Relaxed structures: WMo3O12

In WMo3O12, every Mo atom was replaced by Cr, Te or Re. Each began in the structure of WMo3O12, and the atoms and the lattice relaxed within its symmetry.

WCr3O12 (Pm), relaxed in rev-vdW-DF2 (VASP):
{"group": "Pm", "cell": {"a": 4.044, "b": 3.522, "c": 13.482, "beta": 90.22}, "sites": [["Cr", "1a", 0.6151, 0, 0.595], ["Cr", "1b", 0.1017, 0.5, 0.8925], ["Cr", "1b", 0.3885, 0.5, 0.4095], ["O", "1a", 0.0072, 0, 0.5874], ["O", "1a", 0.4735, 0, 0.0895], ["O", "1a", 0.4926, 0, 0.4444], ["O", "1a", 0.5348, 0, 0.7103], ["O", "1a", 0.9662, 0, 0.2284], ["O", "1a", 0.9977, 0, 0.9281], ["O", "1b", 0.0035, 0.5, 0.0559], ["O", "1b", 0.0369, 0.5, 0.7772], ["O", "1b", 0.4665, 0.5, 0.2947], ["O", "1b", 0.4944, 0.5, 0.9057], ["O", "1b", 0.5115, 0.5, 0.5615], ["O", "1b", 0.9965, 0.5, 0.4182], ["W", "1a", 0.9133, 0, 0.1019]]}

WTe3O12 (Pmm2), relaxed in rev-vdW-DF2 (VASP):
{"group": "Pmm2", "cell": {"a": 3.781, "b": 3.863, "c": 13.093}, "sites": [["O", "1a", 0, 0, 0.0736], ["O", "1a", 0, 0, 0.4162], ["O", "1a", 0, 0, 0.7662], ["O", "1b", 0, 0.5, 0.2601], ["O", "1b", 0, 0.5, 0.5746], ["O", "1b", 0, 0.5, 0.9385], ["O", "1c", 0.5, 0, 0.2414], ["O", "1c", 0.5, 0, 0.5531], ["O", "1c", 0.5, 0, 0.9151], ["O", "1d", 0.5, 0.5, 0.0806], ["O", "1d", 0.5, 0.5, 0.4329], ["O", "1d", 0.5, 0.5, 0.7432], ["Te", "1b", 0, 0.5, 0.1204], ["Te", "1c", 0.5, 0, 0.3808], ["Te", "1d", 0.5, 0.5, 0.6064], ["W", "1a", 0, 0, 0.8969]]}

WRe3O12 (Pmm2), relaxed in rev-vdW-DF2 (VASP):
{"group": "Pmm2", "cell": {"a": 3.772, "b": 3.786, "c": 13.992}, "sites": [["O", "1a", 0, 0, 0.2255], ["O", "1a", 0, 0, 0.5911], ["O", "1a", 0, 0, 0.9324], ["O", "1b", 0, 0.5, 0.0841], ["O", "1b", 0, 0.5, 0.4417], ["O", "1b", 0, 0.5, 0.7236], ["O", "1c", 0.5, 0, 0.0616], ["O", "1c", 0.5, 0, 0.4123], ["O", "1c", 0.5, 0, 0.7758], ["O", "1d", 0.5, 0.5, 0.2793], ["O", "1d", 0.5, 0.5, 0.5608], ["O", "1d", 0.5, 0.5, 0.9087], ["Re", "1b", 0, 0.5, 0.6015], ["Re", "1c", 0.5, 0, 0.8979], ["Re", "1d", 0.5, 0.5, 0.4006], ["W", "1a", 0, 0, 0.1029]]}

WTe3O12 (Pm), held on the lattice of WMo3O12, relaxed in rev-vdW-DF2 (VASP):
{"group": "Pm", "cell": {"a": 3.869, "b": 3.722, "c": 14.166, "beta": 90.11}, "sites": [["O", "1a", 0.0078, 0, 0.0769], ["O", "1a", 0.4968, 0, 0.9222], ["O", "1a", 0.4985, 0, 0.5406], ["O", "1a", 0.5042, 0, 0.2448], ["O", "1a", 0.9928, 0, 0.787], ["O", "1a", 0.999, 0, 0.4059], ["O", "1b", 0.0071, 0.5, 0.2551], ["O", "1b", 0.0106, 0.5, 0.9489], ["O", "1b", 0.4963, 0.5, 0.7244], ["O", "1b", 0.499, 0.5, 0.4256], ["O", "1b", 0.5121, 0.5, 0.0917], ["O", "1b", 0.9977, 0.5, 0.5716], ["Te", "1a", 0.4985, 0, 0.3741], ["Te", "1b", 0.0147, 0.5, 0.1257], ["Te", "1b", 0.4978, 0.5, 0.5981], ["W", "1a", 0.9672, 0, 0.9073]]}
